Relaxed structures: Pt2CdSn

One point defect at a time was put into Pt2CdSn: Sn-on-Cd antisite; Sn vacancy; Sn interstitial. The perfect cell has 32 atoms. Its lattice was held, and the atoms relaxed.

A neutral Sn-on-Cd antisite in Pt2CdSn (P-6m2), 32-atom cell, relaxed in PBE (VASP):
{"group": "P-6m2", "cell": {"a": 8.29, "c": 11.207}, "sites": [["Cd", "1b", 0, 0, 0.5], ["Cd", "3j", 0.0032, 0.5016, 0], ["Cd", "3k", 0.0016, 0.5008, 0.5], ["Pt", "2i", "2/3", "1/3", 0.125], ["Pt", "2i", "2/3", "1/3", 0.3755], ["Pt", "6n", 0.1618, 0.3236, 0.1262], ["Pt", "6n", 0.1675, 0.3349, 0.3736], ["Sn", "1a", 0, 0, 0], ["Sn", "2h", "1/3", "2/3", 0.2464], ["Sn", "6n", 0.3364, 0.1682, 0.2535]]}

A neutral Sn vacancy in Pt2CdSn (P-6m2), 32-atom cell, relaxed in PBE (VASP):
{"group": "P-6m2", "cell": {"a": 8.29, "c": 11.207}, "sites": [["Cd", "2i", "2/3", "1/3", 0.2505], ["Cd", "6n", 0.1644, 0.3289, 0.2451], ["Pt", "2h", "1/3", "2/3", 0.1236], ["Pt", "2h", "1/3", "2/3", 0.3743], ["Pt", "6n", 0.331, 0.1655, 0.3753], ["Pt", "6n", 0.3413, 0.1707, 0.1221], ["Sn", "1b", 0, 0, 0.5], ["Sn", "3j", 0.5011, 0.0023, 0], ["Sn", "3k", 0.0008, 0.5004, 0.5]]}

A neutral Sn interstitial in Pt2CdSn (P-6m2), 32-atom cell, relaxed in PBE (VASP):
{"group": "Amm2", "cell": {"a": 11.207, "b": 8.29, "c": 14.358}, "sites": [["Cd", "2a", 0, 0, 0.3315], ["Cd", "2a", 0, 0, 0.6597], ["Cd", "2b", 0.5, 0, 0.1592], ["Cd", "2b", 0.5, 0, 0.6579], ["Cd", "4d", 0, 0.2135, 0.9137], ["Cd", "4e", 0.5, 0.2485, 0.908], ["Pt", "4c", 0.1274, 0, 0.4932], ["Pt", "4c", 0.1414, 0, 0.9972], ["Pt", "4c", 0.3769, 0, 0.4925], ["Pt", "4c", 0.3776, 0, 0.9914], ["Pt", "8f", 0.127, 0.2426, 0.2382], ["Pt", "8f", 0.3754, 0.2448, 0.7413], ["Sn", "2a", 0, 0, 0.1408], ["Sn", "4c", 0.2478, 0, 0.8227], ["Sn", "4c", 0.2717, 0, 0.3248], ["Sn", "8f", 0.2566, 0.2435, 0.5758]]}
